Crystal record: W3TaS6Te2 (Imm2)

This crystal was modelled from W3VS6Te2 (Imm2; itself made from WS2 by substitution) by replacing V by Ta.

The geometry is from r2SCAN+D3(BJ) (our DFT code, 500 eV cutoff) under symmetry constraints. Values from the hybrid HSE06+D3(BJ) (our DFT code) and rVV10 (our DFT code) follow a separate relaxation.

Computing times, on virtual CPUs of a shared AMD EPYC server
Method | k-points | One run
r2SCAN+D3(BJ) (our DFT code) | 10×10×10 | 2.3 min on 4 CPUs
r2SCAN+D3(BJ) (VASP) | 10×10×10 | not given
rVV10 (our DFT code) | 10×10×10 | 3.1 min on 2 CPUs
r2SCAN-L (VASP) | 10×10×10 | not given
r2SCAN (our DFT code) | 10×10×10 | 3.7 min on 8 CPUs
HSE06+D3(BJ) (our DFT code) | 10×10×10 | 2.7 min on 16 CPUs
One run is the wall time to compute the 12-atom cell from scratch, at fixed geometry with those k-points, plus any analysis of its bands, orbitals and charges, which differs between methods.

The formation energy's elemental references include the S8 molecule. HSE06+D3(BJ) (our DFT code): In tests on layered crystals, this functional made a layer's own lattice about 1% too small, and put the layers about 3% too close. HSE06+D3(BJ) tends to make a metal's bands too wide and its moments too large, so a GGA is often nearer to measurement. The density of states is a broadened average over interpolated bands, and can be 20% or more from the value at the Fermi level itself.

data_W3TaS6Te2
_symmetry_space_group_name_H-M 'Imm2'
_symmetry_Int_Tables_number 44
_cell_length_a 3.276
_cell_length_b 26.103
_cell_length_c 5.676
_cell_angle_alpha 90
_cell_angle_beta 90
_cell_angle_gamma 90
loop_
_atom_site_label
_atom_site_fract_x
_atom_site_fract_y
_atom_site_fract_z
S1 0 0.0582 0.6731
S2 0 0.1936 0.3304
S3 0 0.4404 0.6664
Ta1 0 0 0.3324
Te1 0 0.3252 0.3316
W1 0 0.5 0.3394
W2 0 0.2503 0.6627

Method | Formation energy (eV/atom) | Volume per atom (Å³) | Density of states within 0.4 eV of E_F (states/eV per atom)
r2SCAN+D3(BJ) | −0.830 | 20.22 | 0.29
HSE06+D3(BJ) | −0.852 | 18.69 | 0.21
rVV10 | −0.722 | 21.00 | 0.34

It has no band gap in r2SCAN+D3(BJ), and the states at the Fermi level are mainly W d and Ta d. It has none in HSE06+D3(BJ) either.